Relaxed structures: CuSn5O6

The amount of Ga in CuSn5O6 was varied, by putting it in place of one Sn atom (site 3 of 5) in cells of 24 and 12 atoms. In each cell the atoms and the lattice relaxed.

CuSn5O6 (P4mm), relaxed in rev-vdW-DF2 (VASP):
{"group": "P4mm", "cell": {"a": 3.843, "c": 13.892}, "sites": [["Cu", "1b", 0.5, 0.5, 0.2882], ["O", "2c", 0, 0.5, 0.0084], ["O", "2c", 0, 0.5, 0.314], ["O", "2c", 0, 0.5, 0.663], ["Sn", "1a", 0, 0, 0.0946], ["Sn", "1a", 0, 0, 0.396], ["Sn", "1a", 0, 0, 0.746], ["Sn", "1b", 0.5, 0.5, 0.5783], ["Sn", "1b", 0.5, 0.5, 0.9262]]}

CuSn5O6 (P4mm), relaxed in LDA (CP2K):
{"group": "P4mm", "cell": {"a": 3.776, "c": 13.498}, "sites": [["Cu", "1b", 0.5, 0.5, 0.2865], ["O", "2c", 0, 0.5, 0.0083], ["O", "2c", 0, 0.5, 0.3137], ["O", "2c", 0, 0.5, 0.6632], ["Sn", "1a", 0, 0, 0.0959], ["Sn", "1a", 0, 0, 0.3973], ["Sn", "1a", 0, 0, 0.7475], ["Sn", "1b", 0.5, 0.5, 0.5773], ["Sn", "1b", 0.5, 0.5, 0.9249]]}

Ga substituting for Sn (site 3 of 5) in CuSn5O6 (P4mm), 10% Ga, relaxed in rev-vdW-DF2 (VASP):
{"group": "I4mm", "cell": {"a": 5.399, "c": 27.581}, "sites": [["Cu", "2a", 0, 0, 0.1457], ["Cu", "2a", 0, 0, 0.6455], ["Ga", "2a", 0, 0, 0.2969], ["O", "8c", 0.2451, 0.2451, 0.328], ["O", "8c", 0.2494, 0.2494, 0.6597], ["O", "8c", 0.25, 0.25, 0.5037], ["Sn", "2a", 0, 0, 0.4621], ["Sn", "2a", 0, 0, 0.7848], ["Sn", "2a", 0, 0, 0.9621], ["Sn", "4b", 0, 0.5, 0.0475], ["Sn", "4b", 0, 0.5, 0.2014], ["Sn", "4b", 0, 0.5, 0.3698]]}

Ga substituting for Sn (site 3 of 5) in CuSn5O6 (P4mm), 10% Ga, relaxed in LDA (CP2K):
{"group": "I4mm", "cell": {"a": 5.302, "c": 26.856}, "sites": [["Cu", "2a", 0, 0, 0.145], ["Cu", "2a", 0, 0, 0.6444], ["Ga", "2a", 0, 0, 0.2959], ["O", "8c", 0.2457, 0.2457, 0.3283], ["O", "8c", 0.2494, 0.2494, 0.6596], ["O", "8c", 0.25, 0.25, 0.5036], ["Sn", "2a", 0, 0, 0.4613], ["Sn", "2a", 0, 0, 0.7848], ["Sn", "2a", 0, 0, 0.9613], ["Sn", "4b", 0, 0.5, 0.0479], ["Sn", "4b", 0, 0.5, 0.2022], ["Sn", "4b", 0, 0.5, 0.3706]]}

Ga substituting for Sn (site 3 of 5) in CuSn5O6 (P4mm), 20% Ga, relaxed in rev-vdW-DF2 (VASP):
12
Lattice="-3.8119 0 0 0 -3.8119 0 0 0 13.6919" pbc="T T T"
O -0.65 -2.536 0.082
O -2.556 -0.63 0.082
Sn -0.65 -0.63 1.244
Cu -0.65 -0.63 3.694
O -0.65 -2.536 4.655
O -2.556 -0.63 4.655
Sn -2.556 -2.536 5.496
Ga -2.556 -2.536 8.136
O -0.65 -2.536 8.928
O -2.556 -0.63 8.928
Sn -0.65 -0.63 10.119
Sn -2.556 -2.536 12.594

Ga substituting for Sn (site 3 of 5) in CuSn5O6 (P4mm), 20% Ga, relaxed in LDA (CP2K):
12
Lattice="-3.7461 0 0 0 -3.7461 0 0 0 13.3276" pbc="T T T"
O -0.639 -2.492 0.059
O -2.512 -0.619 0.059
Sn -0.639 -0.619 1.198
Cu -0.639 -0.619 3.591
O -0.639 -2.492 4.524
O -2.512 -0.619 4.524
Sn -2.512 -2.492 5.358
Ga -2.512 -2.492 7.936
O -0.639 -2.492 8.712
O -2.512 -0.619 8.712
Sn -0.639 -0.619 9.899
Sn -2.512 -2.492 12.214
